Orthorhombic TaCrFe2Ir12 from first principles

This crystal was derived from CrIr3 (Pm-3m) by making a 2 + 2 superlattice of Cr and Fe (110) planes, then replacing 50% of the Cr by Ta in an ordered pattern.

How was it computed?
r2SCAN: meta-GGA DFT (VASP), gave the structure
PBEsol: plane-wave DFT (VASP), relaxed for itself

Computing times, on virtual CPUs of a shared Intel Xeon server
Method | k-points | One run
r2SCAN (VASP) | 8×6×3 | not given
r2SCAN (GPAW) | 8×6×3 | 41 min on 8 CPUs
PBEsol (VASP) | 8×6×3 | not given
PBEsol+DMFT (w2dynamics) | 10×6×4 | not given
One run is the wall time to compute the 16-atom cell from scratch, at fixed geometry with those k-points, plus any analysis of its bands, orbitals and charges, which differs between methods. DMFT's k-points and times are for primitive cells, which can have fewer atoms, and one run covers its bands and all the iterations of its loop.

r2SCAN tends to overstate a metal's moments. Bulk TaCrFe2Ir12 was computed with parallel spins. At its relaxed geometry under PBEsol, one antiparallel start ends about 75 meV per magnetic atom lower, so the moment, gap and stability given are not the ground state's.

Where are the atoms?
The crystal is orthorhombic (Pmm2). Its primitive cell in POSCAR format:
TaCrFe2Ir12
1.0
3.838 0 0
0 5.4352 0
0 0 10.8543
Fe Ta Cr Ir
2 1 1 12
Direct
0 0 0.0006
0 0.5 0.2468
0 0 0.4986
0 0.5 0.7565
0.5 0.2509 0.1242
0.5 0.2535 0.6278
0.5 0.746 0.3728
0.5 0.7486 0.8744
0.5 0.7491 0.1242
0.5 0.7465 0.6278
0.5 0.254 0.3728
0.5 0.2514 0.8744
0 0.5 0.9981
0 0.5 0.5019
0 0 0.2465
0 0 0.7525

What is known of its stability?
At 0 K, the machine-learned potential PET-OMat-S finds no imaginary vibration in a supercell of 64 atoms. Its r2SCAN energy of mixing from CrFeIr6 and TaFeIr6 in the Pmma structure is +7 meV/atom.

What does the calculation predict?
Formation energy (eV/atom): r2SCAN gives −0.274, PBEsol gives −0.226
Spin moment per atom (μB): r2SCAN gives 0.54, PBEsol gives 0.44
Volume per atom (Å³): r2SCAN gives 14.15, PBEsol gives 13.82

It has no band gap in r2SCAN, and the states at the Fermi level are mainly Ir d. Dynamical mean-field theory (PBEsol+DMFT in w2dynamics; U = 4.5 eV and J = 0.7 eV on Cr d; U = 6.6 eV and J = 0.82 eV on Fe d) describes the paramagnet at 600 K. Such results depend on U and J. The paramagnet is a metal whose quasiparticles are damped, so its mass enhancement is rough. It has a mass enhancement of 2.2 and unscreened d moments of up to 2.0 μB.